Crystal record: NaAsF4 (R-3m)

This crystal was derived from NaBiF4 (R-3m; itself made from CaF2 by substitution) by replacing Bi by As.

Method
VASP relaxed the cell in PBE, with PBE PAW potentials (F, Na_pv, As), a 520 eV cutoff, Gaussian smearing of 0.02 eV. That geometry also served for G0W0@PBE (VASP). A copy was also relaxed with the machine-learned potential PET-MAD-S 1.6.

Computing times, on virtual CPUs of a shared server
Method | k-points | One run
PBE (VASP) | 7×7×7 | not given
r2SCAN+D3(BJ) (GPAW) | 7×7×7 | 4.9 min on 2 CPUs
HSE06@PBE (GPAW) | 4×4×4 | 2.5 min on 2 CPUs
G0W0@PBE (VASP) | 3×3×3 | not given
PET-MAD-S 1.6 | n/a | under 1 s on 1 CPU
One run is the wall time to compute the 6-atom cell from scratch, at fixed geometry with those k-points, plus any analysis of its bands, orbitals and charges, which differs between methods.

A machine-learned potential finds that this structure, once disturbed, distorts and gains at least 140 meV per atom. The G0W0@PBE k-mesh misses a band edge, which was reached by a step of 0.28 eV along the PBE bands.

Structure
{"space_group": "R-3m (No. 166, hexagonal axes)", "abc_angstrom": [3.889, 3.889, 18.083], "angles": [90, 90, 120], "sites": [["F", "6c", 0, 0, 0.14], ["F", "6c", 0, 0, 0.3891], ["Na", "3a", 0, 0, 0], ["As", "3b", 0, 0, 0.5]]}

Properties
Property | Method and value
Band gap (eV) | PBE gives 3.89, G0W0@PBE gives 6.00
Formation energy (eV/atom) | PBE gives −2.189, PET-MAD-S 1.6 gives −2.300
Volume per atom (Å³) | PBE gives 13.16, PET-MAD-S 1.6 gives 12.60
Bulk modulus (GPa) | PBE gives 58, PET-MAD-S 1.6 gives 66
Harmonic-mean hole mass (m_e) | PBE gives 3.62
Mean electronic permittivity | PBE gives 3.11

In PBE the gap is direct; the valence edge is mainly F p and As s; the conduction edge is mainly As p and F p. Local-orbital PBE in the program GPAW disagrees on the harmonic-mean hole mass, giving 0.66 m_e.

Stability
At 0 K, PBE finds it unstable, with imaginary vibration at the zone centre (down to 207i cm⁻¹).